Relaxed structures: WPdNi

In WPdNi, every Ni atom was replaced by Co, Cu or Pt. Each began in the structure of WPdNi, and the atoms and the lattice relaxed within its symmetry.

WPdNi (Cmcm), relaxed in PBEsol (our DFT code):
{"group": "Cmcm", "cell": {"a": 2.677, "b": 13.89, "c": 4.293}, "sites": [["Ni", "4c", 0, 0.451, 0.75], ["Pd", "4c", 0, 0.2151, 0.25], ["W", "4c", 0, 0.1053, 0.75]]}

WPdNi (Cmcm), relaxed in LDA (VASP):
{"group": "Cmcm", "cell": {"a": 2.656, "b": 13.798, "c": 4.259}, "sites": [["Ni", "4c", 0, 0.4511, 0.75], ["Pd", "4c", 0, 0.2148, 0.25], ["W", "4c", 0, 0.1052, 0.75]]}

WPdNi (Cmcm), relaxed in r2SCAN-L (VASP):
{"group": "Cmcm", "cell": {"a": 2.701, "b": 14.06, "c": 4.336}, "sites": [["Ni", "4c", 0, 0.4512, 0.75], ["Pd", "4c", 0, 0.2147, 0.25], ["W", "4c", 0, 0.1048, 0.75]]}

WPdNi (Cmcm), relaxed in HSE06 (our DFT code):
{"group": "Cmcm", "cell": {"a": 2.693, "b": 13.856, "c": 4.297}, "sites": [["Ni", "4c", 0, 0.4513, 0.75], ["Pd", "4c", 0, 0.2148, 0.25], ["W", "4c", 0, 0.1046, 0.75]]}

WPdCo (Cmcm), relaxed in PBEsol (our DFT code):
{"group": "Cmcm", "cell": {"a": 2.691, "b": 13.787, "c": 4.257}, "sites": [["Co", "4c", 0, 0.4484, 0.75], ["Pd", "4c", 0, 0.218, 0.25], ["W", "4c", 0, 0.1013, 0.75]]}

WPdCu (Cmcm), relaxed in PBEsol (our DFT code):
{"group": "Cmcm", "cell": {"a": 2.671, "b": 14.042, "c": 4.396}, "sites": [["Cu", "4c", 0, 0.4499, 0.75], ["Pd", "4c", 0, 0.2147, 0.25], ["W", "4c", 0, 0.1107, 0.75]]}

WPdPt (Cmcm), relaxed in PBEsol (our DFT code):
{"group": "Cmcm", "cell": {"a": 2.733, "b": 14.524, "c": 4.465}, "sites": [["Pd", "4c", 0, 0.2216, 0.25], ["Pt", "4c", 0, 0.4471, 0.75], ["W", "4c", 0, 0.1142, 0.75]]}

WPdPt (Cmcm), relaxed in LDA (VASP):
{"group": "Cmcm", "cell": {"a": 2.717, "b": 14.446, "c": 4.439}, "sites": [["Pd", "4c", 0, 0.2217, 0.25], ["Pt", "4c", 0, 0.4469, 0.75], ["W", "4c", 0, 0.1145, 0.75]]}

WPdPt (Cmcm), relaxed in r2SCAN-L (VASP):
{"group": "Cmcm", "cell": {"a": 2.761, "b": 14.704, "c": 4.517}, "sites": [["Pd", "4c", 0, 0.2217, 0.25], ["Pt", "4c", 0, 0.447, 0.75], ["W", "4c", 0, 0.1139, 0.75]]}

WPdPt (Cmcm), relaxed in HSE06 (our DFT code):
{"group": "Cmcm", "cell": {"a": 2.734, "b": 14.551, "c": 4.475}, "sites": [["Pd", "4c", 0, 0.2214, 0.25], ["Pt", "4c", 0, 0.4475, 0.75], ["W", "4c", 0, 0.1143, 0.75]]}

WPdPt (Cmcm), held on the lattice of WPdNi, relaxed in r2SCAN (our DFT code):
{"group": "Cmcm", "cell": {"a": 2.684, "b": 13.971, "c": 4.31}, "sites": [["Pd", "4c", 0, 0.222, 0.25], ["Pt", "4c", 0, 0.4462, 0.75], ["W", "4c", 0, 0.1143, 0.75]]}

WPdPt (Cmcm), held on the lattice of WPdNi, relaxed in PBEsol (our DFT code):
{"group": "Cmcm", "cell": {"a": 2.677, "b": 13.89, "c": 4.293}, "sites": [["Pd", "4c", 0, 0.2221, 0.25], ["Pt", "4c", 0, 0.4461, 0.75], ["W", "4c", 0, 0.1143, 0.75]]}
